Relaxed structures: YCoGa5

Biaxial strain was applied to YCoGa5 in the (001) plane. Positive strain is tensile. Indices refer to the conventional cell of the ordered crystal (P4/mmm). The atoms and the rest of the lattice relaxed, so that the only stress is the imposed one.

YCoGa5 (P4/mmm), +0.75% biaxial strain in the (001) plane, relaxed in r2SCAN (VASP):
{"group": "P4/mmm", "cell": {"a": 4.215, "c": 6.728}, "sites": [["Co", "1b", 0, 0, 0.5], ["Ga", "1c", 0.5, 0.5, 0], ["Ga", "4i", 0, 0.5, 0.3119], ["Y", "1a", 0, 0, 0]]}

YCoGa5 (P4/mmm), +0.75% biaxial strain in the (001) plane, relaxed in PBEsol (VASP):
{"group": "P4/mmm", "cell": {"a": 4.187, "c": 6.695}, "sites": [["Co", "1b", 0, 0, 0.5], ["Ga", "1c", 0.5, 0.5, 0], ["Ga", "4i", 0, 0.5, 0.3107], ["Y", "1a", 0, 0, 0]]}

YCoGa5 (P4/mmm), +1.5% biaxial strain in the (001) plane, relaxed in r2SCAN (VASP):
{"group": "P4/mmm", "cell": {"a": 4.246, "c": 6.7}, "sites": [["Co", "1b", 0, 0, 0.5], ["Ga", "1c", 0.5, 0.5, 0], ["Ga", "4i", 0, 0.5, 0.3118], ["Y", "1a", 0, 0, 0]]}

YCoGa5 (P4/mmm), +1.5% biaxial strain in the (001) plane, relaxed in PBEsol (VASP):
{"group": "P4/mmm", "cell": {"a": 4.218, "c": 6.666}, "sites": [["Co", "1b", 0, 0, 0.5], ["Ga", "1c", 0.5, 0.5, 0], ["Ga", "4i", 0, 0.5, 0.3105], ["Y", "1a", 0, 0, 0]]}

YCoGa5 (P4/mmm), +2.25% biaxial strain in the (001) plane, relaxed in r2SCAN (VASP):
{"group": "P4/mmm", "cell": {"a": 4.278, "c": 6.672}, "sites": [["Co", "1b", 0, 0, 0.5], ["Ga", "1c", 0.5, 0.5, 0], ["Ga", "4i", 0, 0.5, 0.3116], ["Y", "1a", 0, 0, 0]]}

YCoGa5 (P4/mmm), +2.25% biaxial strain in the (001) plane, relaxed in PBEsol (VASP):
{"group": "P4/mmm", "cell": {"a": 4.249, "c": 6.638}, "sites": [["Co", "1b", 0, 0, 0.5], ["Ga", "1c", 0.5, 0.5, 0], ["Ga", "4i", 0, 0.5, 0.3103], ["Y", "1a", 0, 0, 0]]}

YCoGa5 (P4/mmm), +2.25% biaxial strain in the (001) plane, other dimensions held, relaxed in r2SCAN (VASP):
{"group": "P4/mmm", "cell": {"a": 4.278, "c": 6.758}, "sites": [["Co", "1b", 0, 0, 0.5], ["Ga", "1c", 0.5, 0.5, 0], ["Ga", "4i", 0, 0.5, 0.3126], ["Y", "1a", 0, 0, 0]]}

YCoGa5 (P4/mmm), +2.25% biaxial strain in the (001) plane, other dimensions held, relaxed in PBEsol (VASP):
{"group": "P4/mmm", "cell": {"a": 4.249, "c": 6.726}, "sites": [["Co", "1b", 0, 0, 0.5], ["Ga", "1c", 0.5, 0.5, 0], ["Ga", "4i", 0, 0.5, 0.3113], ["Y", "1a", 0, 0, 0]]}
